Zr3HfN4 (Pmm2)

Zr3HfN4 was derived from Zr3TiN4 (Pmm2; itself made from ZrN by substitution) by replacing Ti by Hf.

We optimised the atoms and lattice with plane-wave r2SCAN in our DFT code, keeping the symmetry. For comparison we relaxed it with PBEsol (our DFT code).

Computing times, on virtual CPUs of a shared AMD EPYC server
Method | k-points | One run
r2SCAN (our DFT code) | 13×7×7 | 1.7 min on 1 CPU
PBEsol (our DFT code) | 13×7×7 | 67 s on 1 CPU
mBEEF (VASP) | 13×7×7 | not given
r2SCAN+D3(BJ)-ATM (our DFT code) | 13×7×7 | 72 s on 1 CPU
HSE06 (our DFT code) | 11×6×6 | 1.7 min on 4 CPUs
One run is the wall time to compute the 8-atom cell from scratch, at fixed geometry with those k-points, plus any analysis of its bands, orbitals and charges, which differs between methods.

The resistivity is only the part that phonons cause in a perfect, ordered crystal, by the Boltzmann equation with harmonic phonons and no thermal expansion. In tests, half of 74 compounds measured 1.1 to 2 times r2SCAN's value, or 1.2 to 2.1 times PBEsol's, in part from their defects. A quarter measured more, carbides often several times as much, and a few about a third less than was computed. Spin-orbit coupling is left out, and can matter with Hf: in tests with Ta, W, Re, Ir and Pt, leaving it out put the resistivity 4 to 36% low. The mean over directions is the inverse of the mean conductivity, and is near a polycrystal's value.

Formation energy (eV/atom): r2SCAN gives −1.892, PBEsol gives −1.878
Volume per atom (Å³): r2SCAN gives 11.95, PBEsol gives 11.69
Resistivity from phonons at 300 K (mean over directions), in μΩ cm: r2SCAN gives 20.3, PBEsol gives 15.2
Bulk modulus (GPa): PBEsol gives 268

It has no band gap in r2SCAN, and the states at the Fermi level are mainly Zr d. It has none in HSE06 either.

At 0 K, r2SCAN finds no imaginary vibration in a supercell of 128 atoms.

The crystal is orthorhombic, Pmm2 (No. 25), with a = 3.175 Å, b = 5.471 Å, c = 5.501 Å. Its sites are N 2g (0, 0.248, 0.997), 2h (1/2, 0.248, 0.503); Hf 1a (0, 0, 0.667); Zr 1c (1/2, 0, 0.167), 1b (0, 1/2, 0.333), 1d (1/2, 1/2, 0.834).